Computed properties of Li2ZrP2 (P-3m1)

This crystal was derived from Cu2ZrP2 (P-3m1) by replacing Cu by Li.

Structure relaxed by r2SCAN in our DFT code. Relaxed separately: PBEsol (our DFT code) and the machine-learned potential PET-OMat-S.

Computing times, on virtual CPUs of a shared AMD EPYC server
Method | k-points | One run
r2SCAN (our DFT code) | 11×11×6 | 30 s on 1 CPU
PBEsol (our DFT code) | 11×11×6 | 21 s on 1 CPU
MS2 (GPAW) | 11×11×6 | not given
OFR2 (VASP) | 11×11×6 | not given
HSE06 (our DFT code) | 9×9×5 | 30 s on 2 CPUs
HSE12s+SOC (our DFT code) | 9×9×5 | 78 s on 8 CPUs
PET-OMat-S | n/a | under 1 s on 1 CPU
One run is the wall time to compute the 5-atom cell from scratch, at fixed geometry with those k-points, plus any analysis of its bands, orbitals and charges, which differs between methods.

The formation energy's elemental references include orthorhombic P. The density of states is a broadened average over interpolated bands, and can be 20% or more from the value at the Fermi level itself.

The crystal is trigonal (P-3m1). Its primitive cell in JSON:
{"lattice_angstrom": [[0.0, 1.9329, -3.3479], [0.0, 1.9329, 3.3479], [6.5962, 0.0, 0.0]], "species": ["P", "P", "Li", "Li", "Zr"], "fractional": [[0.3333, 0.6667, 0.7735], [0.6667, 0.3333, 0.2265], [0.3333, 0.6667, 0.3756], [0.6667, 0.3333, 0.6244], [0.0, 0.0, 0.0]]}

Property | Method and value
Formation energy (eV/atom) | r2SCAN gives −1.095, PBEsol gives −0.965, PET-OMat-S gives −0.960
Volume per atom (Å³) | r2SCAN gives 17.07, PBEsol gives 16.52, PET-OMat-S gives 17.09
Bulk modulus (GPa) | PBEsol gives 70, PET-OMat-S gives 66
Density of states at E_F (states/eV per atom) | r2SCAN gives 0.05, PBEsol gives 0.11
Shear modulus (GPa) | PBEsol gives 50, PET-OMat-S gives 46
Debye temperature from elasticity (K) | PBEsol gives 498, PET-OMat-S gives 481

It has no band gap in r2SCAN, and the states at the Fermi level are mainly Zr d and P p.

At 0 K, r2SCAN finds no imaginary vibration at the zone centre.